Relaxed structures: TiCo2

In TiCo2, one Ti atom in 8 was replaced by Al or Zn. All runs used one cell of 24 atoms, in which the atoms and the lattice relaxed.

TiCo2 (Fd-3m), relaxed in HSE12:
{"group": "Fd-3m", "origin": 2, "cell": {"a": 6.543}, "sites": [["Co", "16d", 0, 0, 0.5], ["Ti", "8a", 0.125, 0.125, 0.125]]}

Al substituting for Ti in TiCo2 (Fd-3m), 1 in 8, relaxed in r2SCAN:
{"group": "P-43m", "cell": {"a": 6.568}, "sites": [["Al", "1a", 0, 0, 0], ["Co", "4e", 0.3757, 0.3757, 0.6243], ["Co", "12i", 0.1256, 0.1256, 0.6257], ["Ti", "3c", 0, 0.5, 0.5], ["Ti", "4e", 0.2468, 0.2468, 0.2468]]}

Al substituting for Ti in TiCo2 (Fd-3m), 1 in 8, relaxed in PBEsol:
{"group": "P-43m", "cell": {"a": 6.547}, "sites": [["Al", "1a", 0, 0, 0], ["Co", "4e", 0.3756, 0.3756, 0.6244], ["Co", "12i", 0.1258, 0.1258, 0.6252], ["Ti", "3c", 0, 0.5, 0.5], ["Ti", "4e", 0.2474, 0.2474, 0.2474]]}

Al substituting for Ti in TiCo2 (Fd-3m), 1 in 8, relaxed in r2SCAN+rVV10:
{"group": "P-43m", "cell": {"a": 6.55}, "sites": [["Al", "1a", 0, 0, 0], ["Co", "4e", 0.3756, 0.3756, 0.6244], ["Co", "12i", 0.1257, 0.1257, 0.6257], ["Ti", "3c", 0, 0.5, 0.5], ["Ti", "4e", 0.2469, 0.2469, 0.2469]]}

Al substituting for Ti in TiCo2 (Fd-3m), 1 in 8, relaxed in HSE06:
{"group": "P-43m", "cell": {"a": 6.536}, "sites": [["Al", "1a", 0, 0, 0], ["Co", "4e", 0.3756, 0.3756, 0.6244], ["Co", "12i", 0.1257, 0.1257, 0.6261], ["Ti", "3c", 0, 0.5, 0.5], ["Ti", "4e", 0.2444, 0.2444, 0.2444]]}

Al substituting for Ti in TiCo2 (Fd-3m), 1 in 8, relaxed in HSE12:
{"group": "P-43m", "cell": {"a": 6.526}, "sites": [["Al", "1a", 0, 0, 0], ["Co", "4e", 0.375, 0.375, 0.625], ["Co", "12i", 0.1252, 0.1252, 0.6268], ["Ti", "3c", 0, 0.5, 0.5], ["Ti", "4e", 0.2445, 0.2445, 0.2445]]}

Zn substituting for Ti in TiCo2 (Fd-3m), 1 in 8, relaxed in r2SCAN:
{"group": "P-43m", "cell": {"a": 6.566}, "sites": [["Co", "4e", 0.376, 0.376, 0.624], ["Co", "12i", 0.1267, 0.1267, 0.6241], ["Ti", "3c", 0, 0.5, 0.5], ["Ti", "4e", 0.2432, 0.2432, 0.2432], ["Zn", "1a", 0, 0, 0]]}

Zn substituting for Ti in TiCo2 (Fd-3m), 1 in 8, relaxed in PBEsol:
{"group": "P-43m", "cell": {"a": 6.543}, "sites": [["Co", "4e", 0.3759, 0.3759, 0.6241], ["Co", "12i", 0.1267, 0.1267, 0.6239], ["Ti", "3c", 0, 0.5, 0.5], ["Ti", "4e", 0.2438, 0.2438, 0.2438], ["Zn", "1a", 0, 0, 0]]}

Zn substituting for Ti in TiCo2 (Fd-3m), 1 in 8, relaxed in r2SCAN+rVV10:
{"group": "P-43m", "cell": {"a": 6.547}, "sites": [["Co", "4e", 0.3759, 0.3759, 0.6241], ["Co", "12i", 0.1267, 0.1267, 0.6242], ["Ti", "3c", 0, 0.5, 0.5], ["Ti", "4e", 0.2433, 0.2433, 0.2433], ["Zn", "1a", 0, 0, 0]]}

Zn substituting for Ti in TiCo2 (Fd-3m), 1 in 8, relaxed in HSE06:
{"group": "P-43m", "cell": {"a": 6.536}, "sites": [["Co", "4e", 0.3761, 0.3761, 0.6239], ["Co", "12i", 0.1273, 0.1273, 0.6238], ["Ti", "3c", 0, 0.5, 0.5], ["Ti", "4e", 0.2416, 0.2416, 0.2416], ["Zn", "1a", 0, 0, 0]]}

Zn substituting for Ti in TiCo2 (Fd-3m), 1 in 8, relaxed in HSE12:
{"group": "P-43m", "cell": {"a": 6.524}, "sites": [["Co", "4e", 0.3755, 0.3755, 0.6245], ["Co", "12i", 0.127, 0.127, 0.6242], ["Ti", "3c", 0, 0.5, 0.5], ["Ti", "4e", 0.2423, 0.2423, 0.2423], ["Zn", "1a", 0, 0, 0]]}
